Relaxed structures: TaNbC

In TaNbC, every Nb atom was replaced by Ti, V or W. Each began in the structure of TaNbC, and the atoms and the lattice relaxed within its symmetry.

TaNbC (P3m1), relaxed in RPBE (VASP):
{"group": "P3m1", "cell": {"a": 3.15, "c": 5.005}, "sites": [["C", "1a", 0, 0, 0.0028], ["Nb", "1c", "2/3", "1/3", 0.7471], ["Ta", "1b", "1/3", "2/3", 0.2501]]}

TaNbC (P3m1), relaxed in r2SCAN (VASP):
{"group": "P3m1", "cell": {"a": 3.131, "c": 4.972}, "sites": [["C", "1a", 0, 0, 0.0038], ["Nb", "1c", "2/3", "1/3", 0.7457], ["Ta", "1b", "1/3", "2/3", 0.2505]]}

TaTiC (P3m1), relaxed in RPBE (VASP):
{"group": "P3m1", "cell": {"a": 3.102, "c": 4.959}, "sites": [["C", "1a", 0, 0, 0.9958], ["Ta", "1b", "1/3", "2/3", 0.2507], ["Ti", "1c", "2/3", "1/3", 0.7535]]}

TaVC (P3m1), relaxed in RPBE (VASP):
{"group": "P3m1", "cell": {"a": 3.042, "c": 4.768}, "sites": [["C", "1a", 0, 0, 0.9855], ["Ta", "1b", "1/3", "2/3", 0.2588], ["V", "1c", "2/3", "1/3", 0.7557]]}

TaWC (P3m1), relaxed in RPBE (VASP):
{"group": "P3m1", "cell": {"a": 3.112, "c": 4.79}, "sites": [["C", "1a", 0, 0, 0.9943], ["Ta", "1b", "1/3", "2/3", 0.2553], ["W", "1c", "2/3", "1/3", 0.7504]]}

TaWC (P3m1), held on the lattice of TaNbC, relaxed in PBEsol (Quantum ESPRESSO):
{"group": "P3m1", "cell": {"a": 3.101, "c": 4.934}, "sites": [["C", "1a", 0, 0, 0.9939], ["Ta", "1b", "1/3", "2/3", 0.2513], ["W", "1c", "2/3", "1/3", 0.7548]]}

TaWC (P3m1), held on the lattice of TaNbC, relaxed in RPBE (VASP):
{"group": "P3m1", "cell": {"a": 3.15, "c": 5.005}, "sites": [["C", "1a", 0, 0, 0.9934], ["Ta", "1b", "1/3", "2/3", 0.2499], ["W", "1c", "2/3", "1/3", 0.7568]]}

TaWC (P3m1), held on the lattice of TaNbC, relaxed in r2SCAN (VASP):
{"group": "P3m1", "cell": {"a": 3.13, "c": 4.973}, "sites": [["C", "1a", 0, 0, 0.9937], ["Ta", "1b", "1/3", "2/3", 0.251], ["W", "1c", "2/3", "1/3", 0.7553]]}
